Zn6GaAl3O12 (Cm)

The starting structure is that of Zn3InGaO6 (R3m), with half of the Ga replaced by Al and In replaced by Al in one ordered arrangement.

How was it computed?
The DFT code relaxed the cell in PBE, with the DFT code's soft PAW datasets, plane waves to 420 eV, Gaussian smearing of 0.02 eV. That geometry also served for the hybrid PBE0. A copy was also relaxed with the machine-learned potential MACE-MPA-0.

Computing times, on virtual CPUs of a shared Intel Xeon (Granite Rapids) server
Method | k-points | One run
PBE | 7×4×7 | 2.5 min on 4 CPUs
r2SCAN | 7×4×7 | 7.9 min on 6 CPUs
PBE0 | 4×2×4 | 3.9 min on 6 CPUs
MACE-MPA-0 | n/a | 1.8 s on 1 CPU
One run is the wall time to compute the 22-atom cell from scratch, at fixed geometry with those k-points, plus any analysis of its bands, orbitals and charges, which differs between methods.

Where are the atoms?
The crystal is monoclinic (Cm). Its primitive cell in extended XYZ format, in Å:
22
Lattice="0 3.1641 0 5.4803 0 0 -0.9134 -1.582 -13.9946" pbc="T T T"
O 1.829 0 -10.418
O 0.007 0 -3.679
O 0.007 0 -7.719
O 1.885 0 -5.697
O 1.83 0 -0.978
O -0.001 0 -13.149
O 4.563 1.582 -10.417
O 2.731 1.582 -3.742
O 2.731 1.582 -7.655
O 4.515 1.582 -5.696
O 4.563 1.582 -0.978
O 2.74 1.582 -13.149
Al -0.001 0 -0.071
Al 2.734 1.582 -5.703
Al 2.74 1.582 -0.068
Zn 0 0 -11.152
Zn 1.842 0 -2.976
Zn 1.843 0 -8.43
Zn 2.739 1.582 -11.159
Zn 4.55 1.582 -2.979
Zn 4.55 1.582 -8.427
Ga 0.011 0 -5.704

What does the calculation predict?
Band gap (eV): PBE gives 1.47, PBE0 gives 3.93
Formation energy (eV/atom): PBE gives −1.921, MACE-MPA-0 gives −2.089
Volume per atom (Å³): PBE gives 11.03, MACE-MPA-0 gives 11.09
Bulk modulus (GPa): MACE-MPA-0 gives 163
Harmonic-mean electron mass (m_e): PBE gives 0.246

In PBE the gap is direct; the valence edge is mainly O p and Zn d; the conduction edge is mainly Zn s and O s.

What is known of its stability?
At 0 K, PBE finds no imaginary vibration at the zone centre.